Relaxed structures: SiO2

In SiO2, one O atom in 18 was replaced by Ge or Se. All runs used one cell of 27 atoms, in which the atoms and the lattice relaxed.

SiO2 (P3221), relaxed in r2SCAN+SOC:
{"group": "P3_221", "cell": {"a": 4.921, "c": 5.416}, "sites": [["O", "6c", 0.1442, 0.4132, 0.1179], ["Si", "3a", 0, 0.531, "1/3"]]}

Ge substituting for O in SiO2 (P3221), 1 in 18, relaxed in HSE06:
27
Lattice="5.0644 0.2234 5.6478 -2.3269 4.5394 5.6369 -2.4909 -4.3785 5.4337" pbc="T T T"
Si 2.184 0.071 3.719
O 1.204 1.098 4.483
O -1.457 -0.683 4.886
Si -0.924 -1.972 5.687
O -2.362 2.755 6.245
O -2.144 -2.683 6.477
O 0.258 2.457 6.486
O 0.217 -1.455 6.711
Si -1.131 2.529 7.28
Si 1.366 -2.098 7.632
O -1.336 1.139 8.057
O 3.537 0.914 8.289
O -1.03 3.746 8.33
O 0.788 -3.423 8.351
O 1.807 -0.995 8.714
Si -2.127 0.386 9.252
Si 2.644 0.189 9.42
O -1.081 -0.64 9.96
O 1.661 1.236 10.185
O -2.534 1.518 10.348
O 0.554 3.638 10.443
Si -1.042 -1.983 10.85
Si 1.329 2.45 11.205
O 0.403 -2.111 11.535
O 0.339 1.934 12.407
Si 1.451 -2.183 12.783
Ge 0.879 -0.456 14.321

Ge substituting for O in SiO2 (P3221), 1 in 18, relaxed in PBEsol:
27
Lattice="5.0197 0.2023 5.602 -2.3539 4.5049 5.618 -2.5175 -4.3862 5.4495" pbc="T T T"
Si 2.189 0.06 3.634
O 1.222 1.187 4.278
O -1.502 -0.533 5.022
Si -0.974 -1.894 5.732
O -2.327 2.692 6.141
O -2.161 -2.653 6.543
O 0.266 2.21 6.492
O 0.218 -1.461 6.75
Si -1.15 2.399 7.235
Si 1.393 -2.159 7.608
O -1.464 1.03 8.024
O 3.49 0.825 8.216
O -1.041 3.663 8.242
O 0.868 -3.563 8.26
O 1.822 -1.129 8.775
Si -2.294 0.382 9.27
Si 2.585 0.164 9.391
O 1.504 1.215 10.024
O -1.248 -0.575 10.094
O -2.678 1.633 10.249
O 0.444 3.649 10.445
Si -1.102 -2.011 10.825
Si 1.27 2.417 11.099
O 0.367 -2.135 11.48
O 0.333 1.879 12.338
Si 1.362 -2.21 12.787
Ge 0.683 -0.59 14.419

Ge substituting for O in SiO2 (P3221), 1 in 18, relaxed in r2SCAN:
27
Lattice="5.0447 0.2251 5.6497 -2.2767 4.5143 5.6042 -2.4392 -4.3467 5.3953" pbc="T T T"
Si 2.083 0.054 3.779
O 1.119 1.07 4.585
O -1.377 -0.668 4.858
Si -0.831 -1.962 5.641
O -2.32 2.768 6.183
O -2.046 -2.698 6.42
O 0.318 2.659 6.496
O 0.293 -1.429 6.677
Si -1.1 2.571 7.24
Si 1.379 -2.115 7.643
O -1.238 1.125 7.929
O 3.544 0.915 8.249
O 0.71 -3.396 8.353
O -1.111 3.718 8.371
O 1.863 -1.03 8.719
Si -2.019 0.385 9.144
Si 2.685 0.179 9.396
O -0.957 -0.66 9.801
O 1.685 1.213 10.152
O -2.363 1.514 10.27
O 0.536 3.585 10.442
Si -0.969 -1.927 10.799
Si 1.352 2.413 11.183
O 0.494 -2.085 11.444
O 0.407 1.84 12.407
Si 1.526 -2.154 12.709
Ge 0.94 -0.388 14.2

Ge substituting for O in SiO2 (P3221), 1 in 18, relaxed in r2SCAN+SOC:
27
Lattice="5.0421 0.2195 5.644 -2.2845 4.5118 5.6022 -2.4434 -4.3495 5.3992" pbc="T T T"
Si 2.087 0.053 3.763
O 1.126 1.079 4.558
O -1.39 -0.655 4.875
Si -0.84 -1.954 5.65
O -2.32 2.76 6.171
O -2.051 -2.696 6.431
O 0.314 2.625 6.498
O 0.29 -1.425 6.681
Si -1.109 2.554 7.235
Si 1.38 -2.122 7.636
O -1.264 1.113 7.93
O 3.538 0.893 8.24
O 0.715 -3.413 8.331
O -1.117 3.708 8.36
O 1.86 -1.049 8.727
Si -2.036 0.382 9.157
Si 2.675 0.171 9.394
O -0.969 -0.648 9.828
O 1.669 1.212 10.132
O -2.387 1.525 10.266
O 0.529 3.589 10.433
Si -0.974 -1.933 10.802
Si 1.343 2.411 11.168
O 0.487 -2.094 11.448
O 0.399 1.842 12.392
Si 1.516 -2.17 12.715
Ge 0.927 -0.411 14.214

Se substituting for O in SiO2 (P3221), 1 in 18, relaxed in HSE06:
27
Lattice="5.1237 0.1439 5.626 -2.3817 4.4786 5.5754 -2.5204 -4.431 5.4748" pbc="T T T"
Si 2.342 0.044 3.648
O 1.359 1.038 4.449
O -1.558 -0.759 4.863
Si -1.034 -2.016 5.708
O -2.432 2.604 6.337
O 0.194 2.205 6.453
O -2.24 -2.662 6.579
O 0.13 -1.484 6.683
Si -1.161 2.352 7.298
Si 1.338 -2.146 7.528
O 0.807 -3.514 8.193
O 3.563 0.745 8.236
O -1.347 0.997 8.154
O -0.982 3.585 8.318
O 1.759 -1.092 8.67
Si -2.16 0.243 9.318
Si 2.631 0.066 9.37
O -1.152 -0.751 10.084
O 1.68 1.157 10.089
O -2.793 1.32 10.338
O 0.839 3.651 10.259
Si -1.087 -2.133 10.92
Si 1.37 2.381 11.105
O 0.324 -2.176 11.692
O 0.19 1.976 12.131
Si 1.421 -2.366 12.86
Se 1.103 -0.584 14.185

Se substituting for O in SiO2 (P3221), 1 in 18, relaxed in PBEsol:
27
Lattice="5.1081 0.1241 5.6218 -2.379 4.4513 5.5604 -2.503 -4.4177 5.4772" pbc="T T T"
Si 2.282 0.027 3.651
O 1.311 1.068 4.422
O -1.537 -0.665 4.922
Si -0.998 -1.961 5.719
O -2.394 2.594 6.262
O 0.247 2.223 6.511
O -2.174 -2.634 6.625
O 0.206 -1.452 6.672
Si -1.167 2.312 7.279
Si 1.366 -2.201 7.53
O 0.771 -3.582 8.133
O -1.38 0.91 8.066
O 3.548 0.664 8.17
O -1.075 3.511 8.363
O 1.795 -1.206 8.733
Si -2.18 0.23 9.295
Si 2.63 0.033 9.357
O 1.634 1.146 9.996
O -1.129 -0.702 10.101
O -2.798 1.367 10.27
O 0.786 3.641 10.283
Si -1.057 -2.102 10.92
Si 1.363 2.343 11.066
O 0.391 -2.171 11.637
O 0.234 1.87 12.132
Si 1.439 -2.386 12.858
Se 1.052 -0.668 14.259

Se substituting for O in SiO2 (P3221), 1 in 18, relaxed in r2SCAN:
27
Lattice="5.0898 0.1213 5.6051 -2.3635 4.4243 5.5359 -2.495 -4.4086 5.4637" pbc="T T T"
Si 2.255 0.023 3.643
O 1.302 1.067 4.415
O -1.53 -0.67 4.914
Si -0.985 -1.959 5.705
O -2.408 2.558 6.246
O 0.235 2.256 6.469
O -2.165 -2.653 6.58
O 0.191 -1.453 6.681
Si -1.169 2.307 7.244
Si 1.351 -2.209 7.517
O -1.345 0.908 8.033
O 0.748 -3.579 8.117
O 3.54 0.649 8.149
O -1.089 3.496 8.33
O 1.811 -1.229 8.71
Si 2.628 0.016 9.329
Si -2.129 0.231 9.263
O 1.632 1.125 9.956
O -1.09 -0.707 10.06
O -2.737 1.365 10.236
O 0.766 3.601 10.241
Si -1.048 -2.095 10.888
Si 1.342 2.311 11.024
O 0.384 -2.188 11.616
O 0.21 1.836 12.074
Si 1.444 -2.409 12.814
Se 1.096 -0.683 14.21

Se substituting for O in SiO2 (P3221), 1 in 18, relaxed in r2SCAN+SOC:
27
Lattice="5.0918 0.1219 5.6083 -2.3616 4.427 5.5369 -2.4926 -4.4092 5.4633" pbc="T T T"
Si 2.255 0.023 3.647
O 1.302 1.063 4.425
O -1.524 -0.676 4.908
Si -0.981 -1.962 5.704
O -2.409 2.563 6.25
O 0.235 2.268 6.469
O -2.164 -2.654 6.577
O 0.192 -1.453 6.683
Si -1.168 2.314 7.246
Si 1.352 -2.208 7.52
O -1.34 0.914 8.034
O 0.749 -3.576 8.124
O 3.543 0.653 8.152
O -1.089 3.501 8.332
O 1.813 -1.225 8.711
Si 2.632 0.016 9.332
Si -2.122 0.232 9.262
O 1.639 1.124 9.965
O -1.082 -0.711 10.052
O -2.727 1.361 10.242
O 0.768 3.599 10.242
Si -1.044 -2.094 10.889
Si 1.345 2.311 11.029
O 0.387 -2.185 11.619
O 0.212 1.838 12.079
Si 1.449 -2.406 12.816
Se 1.103 -0.678 14.211
